BaRu2S4O2 (C2)

BaRu2S4O2 was modelled from CaRu2O6 (P-31m) by replacing 66.7% of the O by S in an ordered pattern, then replacing Ca by Ba.

Our DFT code relaxed the cell in PBEsol, with our DFT code's soft PAW datasets, plane waves to 420 eV, Gaussian smearing of 0.1 eV. A copy was also relaxed with the machine-learned potential MACE-MPA-0 and SCAN+rVV10 (VASP).

Computing times, on virtual CPUs of a shared AMD EPYC server
Method | k-points | One run
PBEsol (our DFT code) | 6×6×6 | 67 s on 1 CPU
SCAN+rVV10 (VASP) | 6×6×6 | not given
HSEsol (VASP) | 6×6×6 | not given
HSE06 (VASP) | 6×6×6 | not given
MACE-MPA-0 | n/a | under 1 s on 1 CPU
PBEsol+DMFT (w2dynamics) | 6×6×6 | not given
One run is the wall time to compute the 9-atom cell from scratch, at fixed geometry with those k-points, plus any analysis of its bands, orbitals and charges, which differs between methods. HSEsol (VASP) takes its exact exchange from every second k-point along each axis. HSE06 (VASP) takes its exact exchange from every second k-point along each axis. DMFT's k-points and times are for primitive cells, which can have fewer atoms, and one run covers its bands and all the iterations of its loop.

The cell's proportions changed by 27% as it relaxed. The formation energy's elemental references include the S8 molecule. SCAN+rVV10 is the meta-GGA SCAN with nonlocal correlation for dispersion forces. SCAN+rVV10 typically makes a semiconductor's gap 0.8 eV too narrow.

Band gap (eV): PBEsol gives 0.00, SCAN+rVV10 gives 0.11
Formation energy (eV/atom): PBEsol gives −0.890, MACE-MPA-0 gives −0.846, SCAN+rVV10 gives −1.016
Volume per atom (Å³): PBEsol gives 19.72, MACE-MPA-0 gives 20.71, SCAN+rVV10 gives 20.02
Bulk modulus (GPa): PBEsol gives 56, MACE-MPA-0 gives 32

It has no band gap in PBEsol. r2SCAN in our DFT code has no result, as its relaxation didn't settle in 14 steps. r2SCAN in the program VASP has no result, as its relaxation didn't settle in 14 steps. Dynamical mean-field theory (PBEsol+DMFT in w2dynamics; U = 4.8 eV and J = 0.62 eV on Ru d; a static U of 8 eV on O p and 3 eV on S p) describes the paramagnet at 600 K. Such results depend on U and J, and some true Mott insulators stay metals. The paramagnet is a semimetal, or has a gap too narrow to survive at this temperature. It has no large unscreened d moment.

At 0 K, PBEsol finds no imaginary vibration at the zone centre, though MACE-MPA-0 finds a vibration that is very soft or unstable.

The crystal is monoclinic (C2). Its primitive cell in POSCAR format:
BaRu2S4O2
1.0
5.7893 -0.0851 -0.2626
-2.9683 5.1413 0.5253
-0.2237 0.3874 6.0543
O S Ba Ru
2 4 1 2
Direct
0.4153 0.0159 0.3415
0.4153 0.3994 0.6585
0.5394 0.9478 0.7746
0.9863 0.4691 0.2719
0.9863 0.5172 0.7281
0.5394 0.5916 0.2254
0.1319 0.0659 0
0.358 0.679 0.5
0.6281 0.3141 0.5